Crystal record: Ta5Ni (C2/m)

This crystal was derived from Ta5Rh (C2/m) by replacing Rh by Ir, then replacing Ir by Ni.

Method
We optimised the atoms and lattice with plane-wave r2SCAN, keeping the symmetry. For comparison we relaxed it with the hybrid HSE06, PBEsol and the machine-learned potential PET-OMat-S.

Computing times, on virtual CPUs of a shared AMD EPYC server
Method | k-points | One run
r2SCAN | 12×12×7 | 2.3 min on 1 CPU
PBEsol | 12×12×7 | 77 s on 1 CPU
r2SCAN+rVV10 | 12×12×7 | 75 s on 1 CPU
HSE12s | 10×10×6 | 57 s on 8 CPUs
HSE06 | 10×10×6 | 56 s on 8 CPUs
PET-OMat-S | n/a | under 1 s on 1 CPU
PBEsol+DMFT (w2dynamics) | 10×10×6 | not given
One run is the wall time to compute the 6-atom cell from scratch, at fixed geometry with those k-points, plus any analysis of its bands, orbitals and charges, which differs between methods. DMFT's k-points and times are for primitive cells, which can have fewer atoms, and one run covers its bands and all the iterations of its loop.

The properties listed below are for a state with no moment on Ni. HSE06 tends to make a metal's bands too wide and its moments too large, so a GGA is often nearer to measurement. The density of states is a broadened average over interpolated bands, and can be 20% or more from the value at the Fermi level itself.

Structure
The crystal is monoclinic (C2/m). Its primitive cell in extended XYZ format, in Å:
6
Lattice="5.1337 -1.656 0.0467 5.1337 1.656 0.0467 -2.0168 0 5.9295" pbc="T T T"
Ni -1.008 0 2.965
Ta 0 0 0
Ta 3.103 0 1.061
Ta 5.147 0 4.962
Ta 2.136 0 3.977
Ta 6.115 0 2.045

Properties
Property | r2SCAN | HSE06 | PBEsol | PET-OMat-S
Formation energy (eV/atom) | −0.018 | −0.021 | −0.027 | −0.041
Volume per atom (Å³) | 16.86 | 16.89 | 16.54 | 17.12
Bulk modulus (GPa) | n/a | n/a | 211 | 197
Density of states at E_F (states/eV per atom) | 0.83 | 0.59 | 0.89 | n/a
Shear modulus (GPa) | n/a | n/a | 63 | 57
Debye temperature from elasticity (K) | n/a | n/a | 261 | 248
Highest phonon at Γ (cm⁻¹) | 186 | 188 | 187 | 177

It has no band gap in r2SCAN, and the states at the Fermi level are mainly Ta d. It has none in HSE12s or HSE06 either. Dynamical mean-field theory (PBEsol+DMFT in w2dynamics; U = 8.5 eV and J = 0.93 eV on Ni d) describes the paramagnet at 600 K. Such results depend on U and J. The paramagnet is a Fermi liquid. It has a mass enhancement of 1.1 and no large unscreened d moment.

Stability
At 0 K, r2SCAN finds no imaginary vibration at the zone centre, though PET-OMat-S finds it unstable, with imaginary vibration in a supercell of 48 atoms (down to 31i cm⁻¹).